Ba2MnCrO6 (P4/mmm)

Ba2MnCrO6 was built from Ba2MnFeO6 (P4/mmm; itself made from BaFeO3 by substitution) by replacing Fe by Cr.

We optimised the atoms and lattice with plane-wave PBEsol, keeping the symmetry. For comparison we relaxed it with the machine-learned potential MACE-MPA-0.

Computing times, on virtual CPUs of a shared Intel Xeon (Granite Rapids) server
Method | k-points | One run
PBEsol | 9×9×4 | 50 s on 1 CPU
r2SCAN | 9×9×4 | 2 min on 4 CPUs
HSE06 | 5×5×3 | 1.7 min on 4 CPUs
MACE-MPA-0 | n/a | under 1 s on 1 CPU
One run is the wall time to compute the 10-atom cell from scratch, at fixed geometry with those k-points, plus any analysis of its bands, orbitals and charges, which differs between methods.

A machine-learned potential finds that this structure, once disturbed, distorts and gains at least 8 meV per atom. The density of states is a broadened average over interpolated bands, and can be 20% or more from the value at the Fermi level itself. PBEsol: This metal's phonons change too much with the k-mesh or smearing to give. The formation energy's elemental references include antiferromagnetic fcc Mn. Bulk Ba2MnCrO6 was computed with parallel spins. At its relaxed geometry under PBEsol, the lower of two antiparallel starts ends about 40 meV per magnetic atom lower, so the moment, gap and stability given are not the ground state's.

{"space_group": "P4/mmm (No. 123)", "abc_angstrom": [3.876, 3.876, 7.801], "angles": [90, 90, 90], "sites": [["O", "2h", 0.5, 0.5, 0.2522], ["O", "2f", 0, 0.5, 0], ["O", "2e", 0, 0.5, 0.5], ["Mn", "1c", 0.5, 0.5, 0], ["Cr", "1d", 0.5, 0.5, 0.5], ["Ba", "2g", 0, 0, 0.2465]]}

Property | Method and value
Formation energy (eV/atom) | PBEsol gives −2.333
Spin moment per atom (μB) | PBEsol gives 0.50
Volume per atom (Å³) | PBEsol gives 11.72, MACE-MPA-0 gives 13.07
Bulk modulus (GPa) | PBEsol gives 175, MACE-MPA-0 gives 108
Density of states at E_F (states/eV per atom) | PBEsol gives 0.42
Shear modulus (GPa) | PBEsol gives 106, MACE-MPA-0 gives 69

It has no band gap in PBEsol, and the states at the Fermi level are mainly Cr d and O p.

At 0 K, PBEsol finds it unstable in this magnetic order.